Orthorhombic TiNb6Au from first principles

This crystal was built from TaNb6Au (Amm2) by replacing Ta by Ti.

How was it computed?
We optimised the atoms and lattice with plane-wave r2SCAN in VASP, keeping the symmetry. For comparison we relaxed it with PBEsol (GPAW) and the machine-learned potential PET-MAD-S 1.6.

Computing times, on virtual CPUs of a shared Intel Xeon server
Method | k-points | One run
r2SCAN (VASP) | 10×6×6 | not given
r2SCAN (GPAW) | 10×6×6 | 3.9 min on 8 CPUs
PBEsol (GPAW) | 10×6×6 | 2.5 min on 8 CPUs
PET-MAD-S 1.6 | n/a | under 1 s on 1 CPU
One run is the wall time to compute the 8-atom cell from scratch, at fixed geometry with those k-points, plus any analysis of its bands, orbitals and charges, which differs between methods.

The density of states is a broadened average over interpolated bands, and can be 20% or more from the value at the Fermi level itself.

Where are the atoms?
The crystal is orthorhombic (Amm2). Its primitive cell in POSCAR format:
TiNb6Au
1.0
3.3485 0 0
0 4.6026 4.59
0 -4.6026 4.59
Nb Ti Au
6 1 1
Direct
0 0.49 0.49
0.5 0.2398 0.2398
0 0.489 0.0021
0 0.0021 0.489
0.5 0.7414 0.2471
0.5 0.2471 0.7414
0 0.9971 0.9971
0.5 0.7496 0.7496

What does the calculation predict?
Formation energy (eV/atom): r2SCAN gives −0.107, PBEsol gives −0.105, PET-MAD-S 1.6 gives −0.091
Volume per atom (Å³): r2SCAN gives 17.69, PBEsol gives 17.21, PET-MAD-S 1.6 gives 17.81
Bulk modulus (GPa): PET-MAD-S 1.6 gives 140
Density of states at E_F (states/eV per atom): r2SCAN gives 0.83, PBEsol gives 0.88

It has no band gap in r2SCAN, and the states at the Fermi level are mainly Nb d.

What is known of its stability?
At 0 K, PET-MAD-S 1.6 finds no imaginary vibration in a supercell of 16 atoms.